Ti2ScN (P63/mmc)

Ti2ScN was built from Ti2InN (P63/mmc) by replacing In by Sc.

How was it computed?
PBEsol: plane-wave DFT, gave the structure
PET-OMat-S: machine-learned potential, relaxed for itself
r2SCAN: meta-GGA DFT, relaxed for itself

Computing times, on virtual CPUs of a shared Intel Xeon (Granite Rapids) server
Method | k-points | One run
PBEsol | 14×14×3 | 36 s on 1 CPU
r2SCAN | 14×14×3 | 29 s on 1 CPU
PET-OMat-S | n/a | under 1 s on 1 CPU
One run is the wall time to compute the 8-atom cell from scratch, at fixed geometry with those k-points, plus any analysis of its bands, orbitals and charges, which differs between methods.

The resistivity is only the part that phonons cause in a perfect, ordered crystal, by the Boltzmann equation with harmonic phonons and no thermal expansion. In tests, half of 39 compounds measured 1.2 to 2 times PBEsol's, in part from their defects. A third measured more, carbides often several times as much, and a few somewhat less. With a mean free path under about 3 nm a real metal's resistivity begins to saturate. That is left out, and may be why PBEsol puts titanium's and vanadium's about 25% high. The mean over directions is the inverse of the mean conductivity, and is near a polycrystal's value.

Where are the atoms?
data_Ti2ScN
_symmetry_space_group_name_H-M 'P63/mmc'
_symmetry_Int_Tables_number 194
_cell_length_a 3.017
_cell_length_b 3.017
_cell_length_c 14.835
_cell_angle_alpha 90
_cell_angle_beta 90
_cell_angle_gamma 120
loop_
_atom_site_label
_atom_site_fract_x
_atom_site_fract_y
_atom_site_fract_z
N1 0 0 0
Ti1 0.6667 0.3333 0.077
Sc1 0.3333 0.6667 0.25

What does the calculation predict?
Property | PBEsol | PET-OMat-S | r2SCAN
Formation energy (eV/atom) | −0.973 | −0.909 | −0.974
Volume per atom (Å³) | 14.62 | 15.26 | 15.04
Resistivity from phonons at 300 K (mean over directions), in μΩ cm | 74.3 | n/a | n/a
Bulk modulus (GPa) | 122 | 107 | n/a

It has no band gap in PBEsol, and the states at the Fermi level are mainly Ti d and Sc d.

What is known of its stability?
At 0 K, PBEsol finds no imaginary vibration in a supercell of 144 atoms.